Relaxed structures: Zr2N2Te

In Zr2N2Te, a fraction x of the Te atoms was replaced by S. Every composition used one cell of 15 atoms with 3 of these sites, and the atoms and the lattice relaxed.

Zr2N2Te (P-3m1), relaxed in PBEsol:
{"group": "P-3m1", "cell": {"a": 3.66, "c": 7.046}, "sites": [["N", "2d", "1/3", "2/3", 0.6265], ["Te", "1a", 0, 0, 0], ["Zr", "2d", "1/3", "2/3", 0.3204]]}

Zr2N2Te (P-3m1), relaxed in r2SCAN+SOC:
{"group": "P-3m1", "cell": {"a": 3.697, "c": 7.093}, "sites": [["N", "2d", "1/3", "2/3", 0.375], ["Te", "1a", 0, 0, 0], ["Zr", "2d", "1/3", "2/3", 0.6798]]}

Zr2N2Te (P-3m1), relaxed in HSE06:
{"group": "P-3m1", "cell": {"a": 3.681, "c": 7.042}, "sites": [["N", "2d", "1/3", "2/3", 0.625], ["Te", "1a", 0, 0, 0], ["Zr", "2d", "1/3", "2/3", 0.3193]]}

Zr2N2Te (P-3m1), relaxed in HISS:
{"group": "P-3m1", "cell": {"a": 3.678, "c": 7.022}, "sites": [["N", "2d", "1/3", "2/3", 0.6245], ["Te", "1a", 0, 0, 0], ["Zr", "2d", "1/3", "2/3", 0.3189]]}

Zr6N6Te2S (P-31m), relaxed in PBEsol:
{"group": "P-31m", "cell": {"a": 6.315, "c": 6.823}, "sites": [["N", "6k", 0, 0.3336, 0.6288], ["S", "1a", 0, 0, 0], ["Te", "2c", "1/3", "2/3", 0], ["Zr", "6k", 0, 0.3293, 0.312]]}

Zr6N6Te2S (P-31m), relaxed in r2SCAN+SOC:
{"group": "P-31m", "cell": {"a": 6.37, "c": 6.88}, "sites": [["N", "6k", 0, 0.333, 0.6275], ["S", "1a", 0, 0, 0], ["Te", "2c", "1/3", "2/3", 0], ["Zr", "6k", 0, 0.3293, 0.3124]]}

Zr6N6Te2S (P-31m), relaxed in HSE06:
{"group": "P-31m", "cell": {"a": 6.342, "c": 6.846}, "sites": [["N", "6k", 0, 0.3329, 0.6274], ["S", "1a", 0, 0, 0], ["Te", "2c", "1/3", "2/3", 0], ["Zr", "6k", 0, 0.3292, 0.3124]]}

Zr6N6Te2S (P-31m), relaxed in HISS:
{"group": "P-31m", "cell": {"a": 6.332, "c": 6.836}, "sites": [["N", "6k", 0, 0.3328, 0.6269], ["S", "1a", 0, 0, 0], ["Te", "2c", "1/3", "2/3", 0], ["Zr", "6k", 0, 0.3292, 0.3123]]}

Zr6N6TeS2 (P-31m), relaxed in r2SCAN+SOC:
{"group": "P-31m", "cell": {"a": 6.324, "c": 6.666}, "sites": [["N", "6k", 0, 0.3334, 0.6305], ["S", "2c", "1/3", "2/3", 0], ["Te", "1a", 0, 0, 0], ["Zr", "6k", 0, 0.3384, 0.3047]]}

Zr6N6TeS2 (P-31m), relaxed in HSE06:
{"group": "P-31m", "cell": {"a": 6.297, "c": 6.638}, "sites": [["N", "6k", 0, 0.3333, 0.6304], ["S", "2c", "1/3", "2/3", 0], ["Te", "1a", 0, 0, 0], ["Zr", "6k", 0, 0.3385, 0.305]]}

Zr6N6TeS2 (P-31m), relaxed in HISS:
{"group": "P-31m", "cell": {"a": 6.284, "c": 6.631}, "sites": [["N", "6k", 0, 0.3335, 0.63], ["S", "2c", "1/3", "2/3", 0], ["Te", "1a", 0, 0, 0], ["Zr", "6k", 0, 0.3384, 0.305]]}

Zr2N2S (P-3m1), relaxed in r2SCAN:
{"group": "P-3m1", "cell": {"a": 3.618, "c": 6.439}, "sites": [["N", "2d", "1/3", "2/3", 0.3658], ["S", "1a", 0, 0, 0], ["Zr", "2d", "1/3", "2/3", 0.704]]}

Zr2N2S (P-3m1), relaxed in r2SCAN+SOC:
{"group": "P-3m1", "cell": {"a": 3.617, "c": 6.439}, "sites": [["N", "2d", "1/3", "2/3", 0.3658], ["S", "1a", 0, 0, 0], ["Zr", "2d", "1/3", "2/3", 0.704]]}

Zr2N2S (P-3m1), relaxed in HISS:
{"group": "P-3m1", "cell": {"a": 3.595, "c": 6.408}, "sites": [["N", "2d", "1/3", "2/3", 0.3663], ["S", "1a", 0, 0, 0], ["Zr", "2d", "1/3", "2/3", 0.7035]]}
